Relaxed structures: Ti5TaIr2

One point defect at a time was put into Ti5TaIr2: Ti vacancy (site 1 of 2); Ti vacancy (site 2 of 2). The perfect cell has 32 atoms. Its lattice was held, and the atoms relaxed.

A neutral Ti vacancy (site 1 of 2) in Ti5TaIr2 (P-4m2), 32-atom cell, relaxed in r2SCAN:
{"group": "I-4m2", "cell": {"a": 10.055, "c": 10.008}, "sites": [["Ir", "8i", 0, 0.2452, 0.6304], ["Ir", "8i", 0, 0.2504, 0.1239], ["Ta", "2c", 0, 0.5, 0.25], ["Ta", "2d", 0, 0.5, 0.75], ["Ta", "4e", 0, 0, 0.2181], ["Ti", "2b", 0, 0, 0.5], ["Ti", "4f", 0, 0.5, 0.0009], ["Ti", "16j", 0.1228, 0.2411, 0.3718], ["Ti", "16j", 0.1277, 0.2572, 0.8798]]}

A neutral Ti vacancy (site 1 of 2) in Ti5TaIr2 (P-4m2), 32-atom cell, relaxed in PBEsol:
{"group": "I-4m2", "cell": {"a": 9.941, "c": 10.011}, "sites": [["Ir", "8i", 0, 0.2455, 0.6298], ["Ir", "8i", 0, 0.2506, 0.1243], ["Ta", "2c", 0, 0.5, 0.25], ["Ta", "2d", 0, 0.5, 0.75], ["Ta", "4e", 0, 0, 0.2208], ["Ti", "2b", 0, 0, 0.5], ["Ti", "4f", 0, 0.5, 0.0006], ["Ti", "16j", 0.123, 0.2427, 0.3731], ["Ti", "16j", 0.1275, 0.2559, 0.879]]}

A neutral Ti vacancy (site 2 of 2) in Ti5TaIr2 (P-4m2), 32-atom cell, relaxed in r2SCAN:
31
Lattice="-5.0275 -5.0275 -5.0039 5.0275 -5.0275 -5.0039 5.0275 -5.0275 5.0039" pbc="T T T"
Ta -0.025 -10.002 -7.521
Ti 2.547 -8.786 -6.365
Ir -0.058 -7.541 -6.314
Ti 2.48 -11.273 -6.223
Ti -2.544 -6.252 -6.098
Ti 4.988 -15.019 -4.997
Ti 4.988 -10.118 -4.997
Ti 0.006 -9.971 -5.031
Ti 0.006 -5.111 -5.031
Ti 3.781 -7.541 -3.855
Ti 1.261 -7.541 -3.815
Ti 3.455 -12.569 -3.692
Ir 2.481 -10.019 -3.728
Ti -1.259 -7.541 -3.701
Ti 6.268 -7.541 -3.685
Ir 2.481 -5.063 -3.728
Ir -2.484 -4.982 -3.738
Ta 5.003 -10.108 -2.517
Ta 0.044 -10.012 -2.49
Ta 0.044 -5.07 -2.49
Ti 7.575 -11.324 -1.361
Ir 5.062 -7.541 -1.321
Ir 0.033 -2.514 -1.262
Ti 2.548 -8.778 -1.229
Ti 7.507 -8.837 -1.219
Ir -0.044 -7.541 -1.228
Ti 2.548 -6.304 -1.229
Ti 2.483 -3.803 -1.094
Ti 1.251 -7.541 1.199
Ti 4.159 -7.541 1.181
Ir 2.543 -5.073 1.265

A neutral Ti vacancy (site 2 of 2) in Ti5TaIr2 (P-4m2), 32-atom cell, relaxed in PBEsol:
31
Lattice="-4.9703 -4.9703 -5.0057 4.9703 -4.9703 -5.0057 4.9703 -4.9703 5.0057" pbc="T T T"
Ta -0.033 -9.887 -7.523
Ti 2.457 -11.151 -6.29
Ti 2.515 -8.683 -6.316
Ir -0.043 -7.455 -6.305
Ti -2.508 -6.184 -6.15
Ti 4.939 -14.85 -4.999
Ti 4.939 -10.002 -4.999
Ti 0.019 -9.875 -5.028
Ti 0.019 -5.036 -5.028
Ti -1.245 -7.455 -3.75
Ti 1.257 -7.455 -3.776
Ti 3.732 -7.455 -3.789
Ti 6.191 -7.455 -3.753
Ti 3.371 -12.426 -3.737
Ir 2.457 -9.913 -3.731
Ir 2.457 -4.998 -3.731
Ir -2.458 -4.922 -3.743
Ta 4.938 -9.994 -2.518
Ta 0.032 -9.898 -2.488
Ta 0.032 -5.013 -2.488
Ti 7.486 -11.198 -1.31
Ti 7.427 -8.73 -1.284
Ir 4.997 -7.455 -1.307
Ir 0.035 -2.485 -1.251
Ti 2.517 -8.682 -1.187
Ir -0.039 -7.455 -1.231
Ti 2.517 -6.229 -1.187
Ti 2.463 -3.757 -1.144
Ti 1.236 -7.455 1.229
Ti 4.126 -7.455 1.206
Ir 2.512 -5.019 1.263
